Relaxed structures: Fe2CoPt3

In Fe2CoPt3, every Pt atom was replaced by Mn, Ni or Pd. Each began in the structure of Fe2CoPt3, and the atoms and the lattice relaxed within its symmetry.

Fe2CoPt3 (P2/m), spin-polarized, relaxed in r2SCAN+rVV10 (our DFT code):
{"group": "P2/m", "cell": {"a": 4.599, "b": 2.701, "c": 6.572, "beta": 92.03}, "sites": [["Co", "1c", 0, 0, 0.5], ["Fe", "2m", 0.3204, 0, 0.1723], ["Pt", "1h", 0.5, 0.5, 0.5], ["Pt", "2n", 0.1753, 0.5, 0.8344]]}

Fe2CoPt3 (P2/m), spin-polarized, relaxed in HSE06 (our DFT code):
{"group": "P2/m", "cell": {"a": 4.599, "b": 2.807, "c": 6.605, "beta": 94.74}, "sites": [["Co", "1c", 0, 0, 0.5], ["Fe", "2m", 0.3129, 0, 0.1789], ["Pt", "1h", 0.5, 0.5, 0.5], ["Pt", "2n", 0.1908, 0.5, 0.8439]]}

Fe2CoPt3 (P2/m), spin-polarized, relaxed in HSE12s (our DFT code):
{"group": "P2/m", "cell": {"a": 4.658, "b": 2.843, "c": 6.677, "beta": 95.99}, "sites": [["Co", "1c", 0, 0, 0.5], ["Fe", "2m", 0.3292, 0, 0.1673], ["Pt", "1h", 0.5, 0.5, 0.5], ["Pt", "2n", 0.1708, 0.5, 0.8341]]}

Fe2CoMn3 (P2/m), not the ground state, relaxed in HSE06 (our DFT code) (doubtful):
{"group": "P2/m", "cell": {"a": 4.176, "b": 2.417, "c": 5.912, "beta": 90.33}, "sites": [["Co", "1c", 0, 0, 0.5], ["Fe", "2m", 0.3385, 0, 0.1691], ["Mn", "1h", 0.5, 0.5, 0.5], ["Mn", "2n", 0.171, 0.5, 0.8386]]}

Fe2CoPd3 (P2/m), spin-polarized, unstable to distortion according to a learned potential, relaxed in r2SCAN+rVV10 (our DFT code):
{"group": "P2/m", "cell": {"a": 4.574, "b": 2.692, "c": 6.54, "beta": 91.92}, "sites": [["Co", "1c", 0, 0, 0.5], ["Fe", "2m", 0.3251, 0, 0.1688], ["Pd", "1h", 0.5, 0.5, 0.5], ["Pd", "2n", 0.1721, 0.5, 0.8332]]}

Fe2CoPd3 (P2/m), spin-polarized, unstable to distortion according to a learned potential, relaxed in HSE06 (our DFT code):
{"group": "P2/m", "cell": {"a": 4.631, "b": 2.854, "c": 6.577, "beta": 96.25}, "sites": [["Co", "1c", 0, 0, 0.5], ["Fe", "2m", 0.3312, 0, 0.165], ["Pd", "1h", 0.5, 0.5, 0.5], ["Pd", "2n", 0.167, 0.5, 0.833]]}

Fe2CoPd3 (P2/m), spin-polarized, unstable to distortion according to a learned potential, relaxed in HSE12s (our DFT code):
{"group": "P2/m", "cell": {"a": 4.609, "b": 2.921, "c": 6.669, "beta": 98.56}, "sites": [["Co", "1c", 0, 0, 0.5], ["Fe", "2m", 0.33, 0, 0.1653], ["Pd", "1h", 0.5, 0.5, 0.5], ["Pd", "2n", 0.1682, 0.5, 0.8324]]}

Fe2CoNi3 (P2/m), held on the lattice of Fe2CoPt3, spin-polarized, relaxed in r2SCAN (our DFT code):
{"group": "P2/m", "cell": {"a": 4.617, "b": 2.711, "c": 6.595, "beta": 92.04}, "sites": [["Co", "1c", 0, 0, 0.5], ["Fe", "2m", 0.3209, 0, 0.1694], ["Ni", "1h", 0.5, 0.5, 0.5], ["Ni", "2n", 0.1767, 0.5, 0.8323]]}

Fe2CoNi3 (P2/m), held on the lattice of Fe2CoPt3, spin-polarized, relaxed in PBEsol (VASP):
{"group": "P2/m", "cell": {"a": 4.572, "b": 2.675, "c": 6.511, "beta": 91.14}, "sites": [["Co", "1c", 0, 0, 0.5], ["Fe", "2m", 0.3214, 0, 0.1696], ["Ni", "1h", 0.5, 0.5, 0.5], ["Ni", "2n", 0.1714, 0.5, 0.8293]]}

Fe2CoNi3 (P2/m), held on the lattice of Fe2CoPt3, spin-polarized, relaxed in LDA (our DFT code):
{"group": "P2/m", "cell": {"a": 4.526, "b": 2.652, "c": 6.448, "beta": 91.16}, "sites": [["Co", "1c", 0, 0, 0.5], ["Fe", "2m", 0.3219, 0, 0.1694], ["Ni", "1h", 0.5, 0.5, 0.5], ["Ni", "2n", 0.171, 0.5, 0.8295]]}

Fe2CoNi3 (P2/m), held on the lattice of Fe2CoPt3, spin-polarized, relaxed in HSE12s (our DFT code):
{"group": "P2/m", "cell": {"a": 4.658, "b": 2.845, "c": 6.675, "beta": 96.02}, "sites": [["Co", "1c", 0, 0, 0.5], ["Fe", "2m", 0.3236, 0, 0.1673], ["Ni", "1h", 0.5, 0.5, 0.5], ["Ni", "2n", 0.1762, 0.5, 0.831]]}
